Relaxed structures: Pb2CdSn2S5

One point defect at a time was put into Pb2CdSn2S5: Sn-on-Pb antisite; S interstitial. The perfect cell has 30 atoms. Its lattice was held, and the atoms relaxed.

Pb2CdSn2S5 (C2/m), relaxed in HSE06:
{"group": "C2/m", "cell": {"a": 7.124, "b": 4.113, "c": 16.876, "beta": 98.09}, "sites": [["Cd", "2a", 0, 0, 0], ["Pb", "4i", 0.2021, 0, 0.6058], ["S", "2d", 0, 0.5, 0.5], ["S", "4i", 0.0957, 0, 0.288], ["S", "4i", 0.1945, 0.5, 0.0876], ["Sn", "4i", 0.1028, 0.5, 0.8117]]}

Pb2CdSn2S5 (C2/m), relaxed in PBEsol:
{"group": "C2/m", "cell": {"a": 7.053, "b": 4.072, "c": 16.648, "beta": 98.12}, "sites": [["Cd", "2a", 0, 0, 0], ["Pb", "4i", 0.2027, 0, 0.6063], ["S", "2d", 0, 0.5, 0.5], ["S", "4i", 0.0959, 0, 0.2871], ["S", "4i", 0.1952, 0.5, 0.0872], ["Sn", "4i", 0.1042, 0.5, 0.8124]]}

Pb2CdSn2S5 (C2/m), relaxed in r2SCAN:
{"group": "C2/m", "cell": {"a": 7.124, "b": 4.113, "c": 16.894, "beta": 98.08}, "sites": [["Cd", "2a", 0, 0, 0], ["Pb", "4i", 0.2024, 0, 0.606], ["S", "2d", 0, 0.5, 0.5], ["S", "4i", 0.0958, 0, 0.2875], ["S", "4i", 0.195, 0.5, 0.0875], ["Sn", "4i", 0.1035, 0.5, 0.8119]]}

Pb2CdSn2S5 (C2/m), relaxed in r2SCAN+rVV10:
{"group": "C2/m", "cell": {"a": 7.091, "b": 4.094, "c": 16.791, "beta": 98.09}, "sites": [["Cd", "2a", 0, 0, 0], ["Pb", "4i", 0.2024, 0, 0.6061], ["S", "2d", 0, 0.5, 0.5], ["S", "4i", 0.0958, 0, 0.2873], ["S", "4i", 0.1951, 0.5, 0.0875], ["Sn", "4i", 0.1036, 0.5, 0.8121]]}

A neutral Sn-on-Pb antisite in Pb2CdSn2S5 (C2/m), 30-atom cell, relaxed in HSE06 (doubtful: the cells may differ in a second way, such as a distortion that only some of them made, so their differences needn't come from the stated change):
30
Lattice="-6.1697 -3.5621 0 6.1697 -3.5621 0 2.0566 1.1874 16.7078" pbc="T T T"
Cd -2.065 -3.571 0.106
Cd 2.045 -3.564 0.106
Cd -6.145 -3.548 0.092
S -4.081 -2.356 1.124
S 4.136 -2.428 1.554
S -0.035 -2.329 1.554
Sn -0.054 -4.731 3.241
Sn 2.045 -1.244 3.241
Sn -1.966 -1.135 3.182
S -1.972 -3.664 4.804
S 2.01 -3.438 4.804
S -0.018 -0.011 4.758
Pb 0.007 -2.391 6.635
Pb 4.103 -2.361 6.635
Pb -4.127 -2.383 6.685
S 0.039 -4.75 8.237
S 2.076 -1.154 8.237
S -2.068 -1.194 8.474
Pb -2.097 -3.586 10.131
Pb 2.016 -3.586 10.131
Sn -0.102 -0.059 10.174
S 4.169 -2.58 11.762
S -3.98 -2.298 11.806
S -0.15 -2.223 11.762
Sn -2.073 -1.197 13.326
Sn 0.013 -4.744 13.678
Sn 2.068 -1.179 13.678
S 1.772 -3.389 15.238
S 4.121 -0.333 15.238
S 0.315 0.182 15.164

A neutral Sn-on-Pb antisite in Pb2CdSn2S5 (C2/m), 30-atom cell, relaxed in PBEsol:
30
Lattice="-6.1081 -3.5265 0 6.1081 -3.5265 0 2.036 1.1755 16.4809" pbc="T T T"
S 4.075 -2.354 1.443
S -4.062 -2.345 1.442
S -0.001 -2.347 1.443
Sn 0 -4.702 3.093
Sn -2.035 -1.175 3.092
Sn 2.036 -1.176 3.093
S -2.037 -3.531 4.745
S 2.031 -3.525 4.745
S 0.002 0.001 4.765
Pb 0.003 -2.357 6.5
Pb -4.062 -2.345 6.5
Pb 4.068 -2.345 6.5
S 0 -4.742 8.275
S -1.999 -1.154 8.28
S 2.001 -1.155 8.275
Pb -2.041 -3.529 9.988
Pb 2.031 -3.529 9.988
Sn -0.006 -0.003 9.98
S -4.101 -2.368 11.726
S 4.108 -2.371 11.723
S 0 -2.31 11.723
Sn 0 -4.7 13.365
Sn -2.04 -1.178 13.364
Sn 2.038 -1.177 13.365
S -2.039 -3.53 15.043
S 2.031 -3.527 15.043
S -0.002 -0.001 15.025
Cd -4.071 -2.351 16.469
Cd 0 -2.351 16.469
Cd 4.072 -2.351 16.469

A neutral Sn-on-Pb antisite in Pb2CdSn2S5 (C2/m), 30-atom cell, relaxed in r2SCAN (doubtful: the cells may differ in a second way, such as a distortion that only some of them made, so their differences needn't come from the stated change):
30
Lattice="-6.1699 -3.5622 0 6.1699 -3.5622 0 2.0566 1.1874 16.7259" pbc="T T T"
Cd -2.066 -3.573 0.07
Cd 2.042 -3.565 0.07
Cd -6.13 -3.539 0.067
S -4.053 -2.34 1.189
S 4.142 -2.434 1.538
S -0.037 -2.321 1.538
Sn -1.992 -1.15 3.149
Sn -0.059 -4.738 3.231
Sn 2.037 -1.244 3.231
S -1.988 -3.663 4.807
S 2.003 -3.452 4.807
S 0.012 0.007 4.771
Pb -0.009 -2.391 6.635
Pb 4.095 -2.375 6.635
Pb -4.133 -2.386 6.663
S 0.03 -4.747 8.262
S 2.074 -1.163 8.262
S -2.053 -1.185 8.499
Pb -2.101 -3.596 10.145
Pb 2.005 -3.584 10.145
Sn -0.103 -0.059 10.184
S 4.175 -2.557 11.797
S -0.127 -2.23 11.797
S -3.997 -2.308 11.861
Sn -2.069 -1.194 13.382
Sn 0.017 -4.756 13.678
Sn 2.059 -1.169 13.678
S 0.265 0.153 15.177
S 1.838 -3.426 15.268
S 4.122 -0.258 15.268

A neutral Sn-on-Pb antisite in Pb2CdSn2S5 (C2/m), 30-atom cell, relaxed in r2SCAN+rVV10:
30
Lattice="-6.1408 -3.5454 0 6.1408 -3.5454 0 2.0469 1.1818 16.6241" pbc="T T T"
Cd -2.048 -3.566 0.014
Cd -6.116 -3.531 0.021
Cd 2.029 -3.537 0.014
S -4.01 -2.315 1.369
S 4.113 -2.41 1.468
S -0.031 -2.323 1.468
Sn -2.058 -1.188 3.088
Sn -0.039 -4.734 3.17
Sn 2.022 -1.212 3.17
S -2.027 -3.607 4.772
S 2.004 -3.497 4.772
S 0.063 0.036 4.785
Pb -4.106 -2.371 6.582
Pb -0.016 -2.373 6.577
Pb 4.077 -2.373 6.577
S 0.006 -4.726 8.272
S 2.051 -1.178 8.272
S -2 -1.155 8.431
Pb -2.073 -3.574 10.082
Pb 2.009 -3.554 10.082
Sn -0.066 -0.038 10.11
S 4.163 -2.459 11.776
S -0.048 -2.257 11.776
S -4.053 -2.34 11.854
Sn -2.068 -1.194 13.439
Sn 0.008 -4.758 13.523
Sn 2.024 -1.16 13.523
S 0.1 0.057 15.088
S -2.045 -3.605 15.177
S 1.996 -3.514 15.177

A neutral S interstitial in Pb2CdSn2S5 (C2/m), 30-atom cell, relaxed in HSE06:
31
Lattice="-6.1697 -3.5621 0 6.1697 -3.5621 0 2.0566 1.1874 16.7078" pbc="T T T"
Cd 1.85 -3.69 0.148
Cd -2.062 -3.359 0.185
Cd 6.142 -3.558 0.673
S 2.08 -5.823 1.556
S -0.068 -2.467 1.566
S 4.223 -2.372 1.707
Sn -0.125 -4.718 3.324
Sn 4.027 -4.665 3.336
Sn 2.03 -1.175 3.414
S -2.14 -3.595 4.848
S 2.113 -3.431 4.88
S 0.01 -0.054 4.875
Pb 1.999 -5.895 6.686
Pb -0.06 -2.34 6.687
Pb 4.076 -2.342 6.699
S 1.993 -1.138 8.219
S 4.067 -4.737 8.263
S 0.024 -4.74 8.395
Pb -2.127 -3.525 10.112
Pb 2.007 -3.521 10.104
Pb 6.108 -3.531 10.107
S 1.959 -5.864 11.564
S -0.097 -2.524 11.795
S 4.191 -2.227 11.809
Sn 0.068 -4.794 13.301
Sn 3.959 -4.475 13.529
Sn 1.726 -1.193 13.527
S 2.111 -3.257 15.069
S -0.239 -0.225 15.106
S -3.16 -2.939 15.165
S -1.441 -3.938 15.613

A neutral S interstitial in Pb2CdSn2S5 (C2/m), 30-atom cell, relaxed in PBEsol:
31
Lattice="-6.1081 -3.5265 0 6.1081 -3.5265 0 2.036 1.1755 16.4809" pbc="T T T"
Cd 1.879 -3.694 0.152
Cd -1.97 -3.312 0.16
Cd 5.995 -3.465 0.554
S 2.053 -5.839 1.55
S -0.016 -2.384 1.556
S 4.092 -2.351 1.69
Sn -0.072 -4.683 3.263
Sn 4.015 -4.649 3.262
Sn 2.011 -1.163 3.281
S -2.092 -3.55 4.802
S 2.029 -3.452 4.815
S -0.006 -0.009 4.802
Pb 1.992 -5.841 6.557
Pb -0.057 -2.327 6.562
Pb 4.038 -2.325 6.573
S 4.011 -4.668 8.205
S 1.96 -1.141 8.178
S -0.006 -4.682 8.257
Pb -2.111 -3.485 9.939
Pb 1.985 -3.485 9.969
Pb 6.041 -3.503 9.968
S 1.967 -5.843 11.534
S -0.138 -2.409 11.664
S 4.055 -2.191 11.674
Sn 0.08 -4.753 13.22
Sn 3.966 -4.44 13.29
Sn 1.759 -1.218 13.289
S 5.916 -3.629 14.936
S 2.025 -3.315 14.934
S -3.101 -2.912 14.898
S -1.399 -3.902 15.44

A neutral S interstitial in Pb2CdSn2S5 (C2/m), 30-atom cell, relaxed in r2SCAN:
31
Lattice="-6.1699 -3.5622 0 6.1699 -3.5622 0 2.0566 1.1874 16.7259" pbc="T T T"
Cd 1.902 -3.682 0.166
Cd -2.043 -3.396 0.196
Cd 6.113 -3.546 0.64
S 2.075 -5.848 1.561
S -0.049 -2.455 1.571
S 4.192 -2.368 1.69
Sn -0.111 -4.716 3.321
Sn 4.028 -4.68 3.33
Sn 2.02 -1.171 3.398
S -2.132 -3.588 4.842
S 2.1 -3.446 4.874
S -0.001 -0.048 4.871
Pb 1.998 -5.895 6.683
Pb -0.063 -2.348 6.688
Pb 4.079 -2.34 6.699
S 1.988 -1.141 8.235
S 4.063 -4.73 8.273
S 0.026 -4.745 8.403
Pb -2.129 -3.524 10.119
Pb 2.014 -3.513 10.121
Pb 6.106 -3.543 10.126
S 1.969 -5.871 11.578
S -0.106 -2.525 11.831
S 4.186 -2.213 11.845
Sn 0.077 -4.795 13.327
Sn 3.961 -4.461 13.556
Sn 1.722 -1.197 13.553
S 2.113 -3.252 15.124
S -3.169 -2.928 15.159
S -0.241 -0.221 15.159
S -1.443 -3.933 15.587

A neutral S interstitial in Pb2CdSn2S5 (C2/m), 30-atom cell, relaxed in r2SCAN+rVV10:
31
Lattice="-6.1408 -3.5454 0 6.1408 -3.5454 0 2.0469 1.1818 16.6241" pbc="T T T"
Cd 1.929 -3.666 0.17
Cd -2.016 -3.408 0.196
Cd 6.046 -3.516 0.612
S 2.055 -5.852 1.563
S -0.024 -2.427 1.57
S 4.131 -2.338 1.665
Sn -0.088 -4.696 3.299
Sn 4.013 -4.681 3.307
Sn 2.005 -1.166 3.343
S -2.112 -3.553 4.811
S 2.072 -3.45 4.843
S -0.016 -0.039 4.839
Pb 1.992 -5.87 6.632
Pb -0.059 -2.342 6.641
Pb 4.063 -2.329 6.65
S 4.04 -4.694 8.23
S 1.975 -1.136 8.201
S 0.024 -4.728 8.351
Pb -2.115 -3.508 10.044
Pb 2.013 -3.491 10.065
Pb 6.08 -3.532 10.071
S 1.976 -5.848 11.519
S -0.118 -2.509 11.782
S 4.151 -2.187 11.789
Sn 0.091 -4.778 13.271
Sn 3.956 -4.44 13.468
Sn 1.723 -1.197 13.462
S -3.169 -2.898 15.047
S 2.095 -3.241 15.056
S -0.238 -0.208 15.1
S -1.445 -3.908 15.454
